Relaxed structures: CdHgS2

The amount of Mn in strained CdHgS2 was varied, by putting it in place of one Cd atom in cells of 32 and 16 atoms. In each cell the atoms and the lattice normal to the strained plane relaxed.

CdHgS2 (Cm), under +0.8% of biaxial strain in the (10-10) plane, relaxed in PBEsol (VASP):
{"group": "Cm", "cell": {"a": 7.126, "b": 4.183, "c": 6.805, "beta": 90.02}, "sites": [["Cd", "2a", 0, 0, 0.5004], ["Hg", "2a", 0.3334, 0, 0.9977], ["S", "2a", 0.3359, 0, 0.6217], ["S", "2a", 0.4973, 0.5, 0.1263]]}

CdHgS2 (Cm), under +0.8% of biaxial strain in the (10-10) plane, relaxed in PBE (CP2K):
{"group": "Cm", "cell": {"a": 7.431, "b": 4.183, "c": 6.805, "beta": 90.02}, "sites": [["Cd", "2a", 0.0003, 0, 0.503], ["Hg", "2a", 0.1666, 0.5, 0.9999], ["S", "2a", 0.1705, 0.5, 0.6184], ["S", "2a", 0.496, 0.5, 0.1246]]}

Mn substituting for Cd in CdHgS2 (Cm), under +0.8% of biaxial strain in the (10-10) plane, 12.5% Mn, spin-polarized, relaxed in PBEsol (VASP):
32
Lattice="0 -6.803 -7.0577 0 -6.8064 7.061 -8.3664 -6.8047 0.0016" pbc="T T T"
S -4.2 -9.374 -4.665
Hg 0 -6.868 -4.722
S -6.292 -12.75 -3.558
Cd -2.078 -10.201 -3.551
S -2.074 -5.945 -3.56
Cd -6.297 -10.204 -3.5
S -6.275 -16.16 -1.159
Hg -2.083 -13.683 -1.168
Hg -6.299 -13.603 -1.154
S -2.092 -9.355 -1.161
Hg -6.284 -6.878 -1.17
Hg -2.068 -6.799 -1.155
S -6.378 -9.433 -1.075
S -4.173 -12.751 -0.034
S 0 -12.745 -0.033
Cd -4.191 -10.203 -0.001
Cd 0 -10.21 -0.003
S -4.194 -5.946 -0.035
S 0 -5.79 -0.026
Cd -4.175 -3.398 -0.003
Mn 0 -3.411 0
Hg 0 -6.792 2.332
S 0 -2.625 2.25
Hg -4.179 -13.62 2.362
S -4.167 -9.375 2.395
S 0 -9.346 2.374
Hg -4.187 -6.816 2.36
S -6.274 -12.749 3.516
Cd -6.289 -10.203 3.509
S -2.092 -5.944 3.514
Cd -2.069 -10.206 3.559
S -1.988 -9.435 5.984

Mn substituting for Cd in CdHgS2 (Cm), under +0.8% of biaxial strain in the (10-10) plane, 12.5% Mn, spin-polarized, relaxed in PBE (CP2K):
32
Lattice="0 -6.8058 -7.3743 0 -6.8036 7.3722 -8.3664 -6.8047 -0.001" pbc="T T T"
S -4.198 -9.4 -4.925
Hg 0 -6.853 -4.937
S -6.291 -12.763 -3.673
Cd -6.296 -10.187 -3.663
Cd -2.079 -10.184 -3.709
S -2.076 -5.959 -3.672
S -6.271 -16.186 -1.262
S -2.096 -9.381 -1.261
Hg -2.079 -13.659 -1.227
Hg -6.292 -13.589 -1.22
S -6.373 -9.453 -1.186
Hg -6.287 -6.854 -1.226
Hg -2.075 -6.785 -1.219
Cd -4.171 -16.99 -0.004
S -4.173 -12.764 0.013
S 0 -12.752 0.015
Cd -4.195 -10.186 -0.003
Cd 0 -10.184 -0.007
S -4.194 -5.959 0.014
S 0 -5.819 0.017
Mn 0 -3.395 0.001
S 0 -2.645 2.322
S -4.168 -9.399 2.448
S 0 -9.37 2.429
Hg 0 -6.775 2.43
Hg -4.183 -13.604 2.459
Hg -4.184 -6.8 2.46
S -6.276 -12.759 3.717
Cd -6.287 -10.183 3.664
Cd -2.071 -10.186 3.71
S -2.091 -5.955 3.718
S -1.994 -9.452 6.188

Mn substituting for Cd in CdHgS2 (Cm), under +0.8% of biaxial strain in the (10-10) plane, 25% Mn, spin-polarized, relaxed in PBEsol (VASP):
16
Lattice="-4.1832 -6.8047 -0.0004 4.1832 -6.8047 -0.0004 4.1832 0.0005 6.9976" pbc="T T T"
Cd 0 -10.207 0.001
Hg 4.183 -6.899 2.31
Hg 0 -6.75 2.318
S 0 -2.648 2.267
S 0 -9.316 2.36
S 2.066 -12.75 3.467
Cd 2.076 -10.204 3.505
S 2.118 -5.945 3.467
Cd 2.107 -3.399 3.505
S 2.006 -9.409 5.925
Hg 2.109 -6.855 5.852
Hg 6.258 -6.855 5.852
S 2.177 -2.605 5.925
S 4.183 -5.797 6.939
S 4.183 -12.74 6.953
Mn 4.183 -3.406 6.99

Mn substituting for Cd in CdHgS2 (Cm), under +0.8% of biaxial strain in the (10-10) plane, 25% Mn, spin-polarized, relaxed in PBE (CP2K):
16
Lattice="-4.1832 -6.8047 -0.0037 4.1832 -6.8047 -0.0037 4.1832 0.0039 7.3169" pbc="T T T"
S 0 -12.751 0.008
Cd 0 -10.184 -0.002
S 0 -2.664 2.335
S 0 -9.343 2.418
Hg 4.183 -6.876 2.421
Hg 0 -6.739 2.408
S 2.072 -12.761 3.668
Cd 2.079 -10.184 3.659
S 2.111 -5.956 3.671
Cd 2.105 -3.379 3.663
S 2.012 -9.428 6.135
Hg 2.096 -6.83 6.108
Hg 6.271 -6.83 6.108
S 2.172 -2.623 6.139
S 4.183 -5.82 7.3
Mn 4.183 -3.387 7.311
